GdFe6Ge6 (Cmcm)

The starting structure is that of DyFe6Ge6 (Cmcm), with Dy replaced by Gd.

VASP relaxed the atoms and the lattice in PBE+U, with PBE PAW potentials (Fe_pv, Ge_d, Gd), a 520 eV cutoff, Gaussian smearing of 0.1 eV, U = 6 eV on Gd f and 4×4×5 k-points along the computed cell's own vectors. The spins are collinear and spin–orbit coupling is left out, so no moment has an orbital part. An atom's moment is the part within a sphere round it, so the atoms' moments needn't add up to the cell's. In a test, such moments on V to Ni lay typically 0.2 to 0.4 μB from measured ordered moments. In a test, a search of spin orders like the one below ended with antiparallel spins for three in four known antiferromagnets, and with parallel ones for seven in eight ferromagnets.

Computing times, on virtual CPUs of a shared Intel Xeon server
Method | k-points | Work | Runs | Total CPU time
PBE+U (VASP) | 4×4×5 | 1 cell of 26 atoms, relaxed | 4 | 87 h
A total includes any relaxation, mostly from another method's geometry, and further runs for band edges, spin states, other properties or references, whose cells and meshes can differ.

The PBE+U formation energy is against the pure elements, each relaxed by the same method, and has no fitted corrections. In a test on known compounds, such values lay typically 0.05 eV per atom from measured enthalpies, and over 0.18 in one case of ten. It doesn't show whether the crystal is stable against other compounds.

The crystal is orthorhombic (Cmcm). Its 26-atom cell in POSCAR format:
GdFe6Ge6
1.0
4.1025 -8.8733 0
4.1025 8.8733 0
0 0 5.1239
Fe Ge Gd
12 12 2
Direct
0.5 0 0.5
0 0.5 0.5
0.5 0 0
0 0.5 0
0.7504 0.7504 0.5
0.7504 0.7504 0
0.2496 0.2496 0.5
0.2496 0.2496 0
0.6247 0.8747 0.75
0.8747 0.6247 0.25
0.3753 0.1253 0.25
0.1253 0.3753 0.75
0.9579 0.0421 0.75
0.0421 0.9579 0.25
0.4597 0.5403 0.75
0.5403 0.4597 0.25
0.7874 0.2126 0.75
0.2126 0.7874 0.25
0.2962 0.7038 0.75
0.7038 0.2962 0.25
0.5283 0.7766 0.25
0.7766 0.5283 0.75
0.4717 0.2234 0.75
0.2234 0.4717 0.25
0.8725 0.1275 0.25
0.1275 0.8725 0.75

Spin moments in μB, in the same order of atoms:
PBE+U: 2.06 2.06 2.06 2.06 2.04 2.04 2.04 2.04 2.07 2.07 2.07 2.07 −0.07 −0.07 −0.06 −0.06 −0.06 −0.06 −0.06 −0.06 −0.05 −0.05 −0.05 −0.05 −6.95 −6.95

Net spin moment of the 26-atom cell: PBE+U gives 8.97 μB
Formation energy: PBE+U gives −0.261 eV/atom
Volume: PBE+U gives 14.35 Å³ per atom

In PBE+U the state given has antiparallel spins that don't cancel, and no gap or one of under 0.1 eV. Its spins started with sizes of 3 μB on Fe and 7 μB on Gd. The crystal was first relaxed from a start with the spin of Gd opposed to those of the 3d metals, and one other pattern of signs was then tried at that geometry. The first state is the one given. The other had parallel spins, with a net moment of 37.21 μB for this cell, and lay 9 meV per atom of Fe or Gd above it. So small a difference leaves the true order open. The relaxation kept the symmetry of the atoms and their starting spins. Any distortions of under 0.02 Å were then averaged out.